Monoclinic CdZnSi2O6 from first principles

CdZnSi2O6 was derived from CaCoSi2O6 (C2/c) by replacing Co by Zn, then replacing Ca by Cd.

We optimised the atoms and lattice with plane-wave PBEsol in VASP, keeping the symmetry. We then ran the hybrid HSE06@PBE (GPAW) on the result. For comparison we relaxed it with the machine-learned potential SevenNet-0.

Computing times, on virtual CPUs of a shared server
Method | k-points | One run
PBEsol (VASP) | 3×3×4 | not given
HSE06@PBE (GPAW) | 2×2×2 | 3.2 min on 4 CPUs
SevenNet-0 | n/a | 1.3 s on 1 CPU
One run is the wall time to compute the 20-atom cell from scratch, at fixed geometry with those k-points, plus any analysis of its bands, orbitals and charges, which differs between methods.

Property | Method and value
Band gap (eV) | PBEsol gives 2.63, HSE06@PBE gives 4.63
Formation energy (eV/atom) | PBEsol gives −2.244, SevenNet-0 gives −2.203
Volume per atom (Å³) | PBEsol gives 11.32, SevenNet-0 gives 11.83
Bulk modulus (GPa) | SevenNet-0 gives 80
Harmonic-mean electron mass (m_e) | PBEsol gives 0.378

In PBEsol the gap is direct; the valence edge is mainly O p and Zn d; the conduction edge is mainly O s and Cd s.

At 0 K, SevenNet-0 finds no imaginary vibration in a supercell of 40 atoms.

The crystal is monoclinic, C2/c (No. 15), with a = 9.913 Å, b = 9.033 Å, c = 5.349 Å, β = 109.0°. Its sites are O 8f (0.354, 0.011, 0.025), 8f (0.365, 0.249, 0.332), 8f (0.118, 0.085, 0.142); Si 8f (0.292, 0.089, 0.248); Cd 4e (0, 0.281, 1/4); Zn 4e (0, 0.096, 3/4). Zn has 6 O at 2.05 to 2.19 Å; Cd has 6 O at 2.21 to 2.60 Å; Si has 4 O at 1.62 to 1.68 Å.